Relaxed structures: ZrWC

Films of ZrWC with (11-20) faces were cut to different thicknesses. Each has the bulk's composition, and bare surfaces. The in-plane lattice was held at the bulk's, and all atoms relaxed.

The (11-20) surface of ZrWC (P3m1), 4.7 Å film, relaxed in PBEsol (VASP):
9
Lattice="5.0413 0 0 0 5.3972 0 0 0 16.1161" pbc="T T F"
Zr 3.835 0.963 6.437
C 0.114 2.707 6.549
W 1.206 4.367 6.833
C 4.969 0.122 8.058
W 1.215 1.78 8.058
Zr 3.671 3.612 8.058
W 1.206 4.367 9.283
C 0.114 2.707 9.567
Zr 3.835 0.963 9.679

The (11-20) surface of ZrWC (P3m1), 6.2 Å film, relaxed in PBEsol (VASP):
12
Lattice="5.0413 0 0 0 5.3972 0 0 0 17.6741" pbc="T T F"
Zr 3.931 0.899 6.394
C 0.147 2.745 6.529
W 1.218 4.392 6.808
Zr 3.662 3.604 8.02
C 5.014 0.049 8.083
W 1.152 1.805 8.098
C 5.014 2.748 9.591
W 1.152 4.503 9.576
Zr 3.662 0.905 9.654
W 1.218 1.693 10.866
C 0.147 0.046 11.145
Zr 3.931 3.598 11.28

The (11-20) surface of ZrWC (P3m1), 7.8 Å film, relaxed in PBEsol (VASP):
15
Lattice="5.0413 0 0 0 5.3972 0 0 0 19.2321" pbc="T T F"
Zr 3.945 0.916 6.397
C 0.17 2.736 6.563
W 1.225 4.406 6.801
Zr 3.648 3.611 7.998
C 5.039 0.043 8.069
W 1.189 1.79 8.089
Zr 3.697 0.897 9.616
C 0.011 2.7 9.616
W 1.149 4.48 9.616
W 1.189 1.79 11.144
C 5.039 0.043 11.163
Zr 3.648 3.611 11.234
W 1.225 4.406 12.432
C 0.17 2.736 12.669
Zr 3.945 0.916 12.835
